Relaxed structures: Bi2Te2Se

Biaxial strain was applied to a sheet of Bi2Te2Se in its plane. Positive strain is tensile. Only the atoms relaxed in the strained cells.

A sheet of Bi2Te2Se, -2% biaxial strain in its plane, relaxed in PBEsol (VASP):
5
Lattice="4.1773 0 0 -2.0887 3.6177 0 0 0 20.2158" pbc="T T F"
Te 0 2.412 6.426
Bi 2.089 1.206 8.23
Se 0 0 10.108
Bi 0 2.412 11.986
Te 2.089 1.206 13.79

A sheet of Bi2Te2Se, -1% biaxial strain in its plane, relaxed in PBEsol (VASP):
5
Lattice="4.2199 0 0 -2.11 3.6546 0 0 0 20.2158" pbc="T T F"
Te 0 2.436 6.465
Bi 2.11 1.218 8.249
Se 0 0 10.108
Bi 0 2.436 11.967
Te 2.11 1.218 13.751

A sheet of Bi2Te2Se, +1% biaxial strain in its plane, relaxed in PBEsol (VASP):
5
Lattice="4.3052 0 0 -2.1526 3.7284 0 0 0 20.2158" pbc="T T F"
Te 0 2.486 6.544
Bi 2.153 1.243 8.289
Se 0 0 10.108
Bi 0 2.486 11.927
Te 2.153 1.243 13.672

A sheet of Bi2Te2Se, +2% biaxial strain in its plane, relaxed in PBEsol (VASP):
5
Lattice="4.3478 0 0 -2.1739 3.7653 0 0 0 20.2158" pbc="T T F"
Te 0 2.51 6.583
Bi 2.174 1.255 8.309
Se 0 0 10.108
Bi 0 2.51 11.907
Te 2.174 1.255 13.632
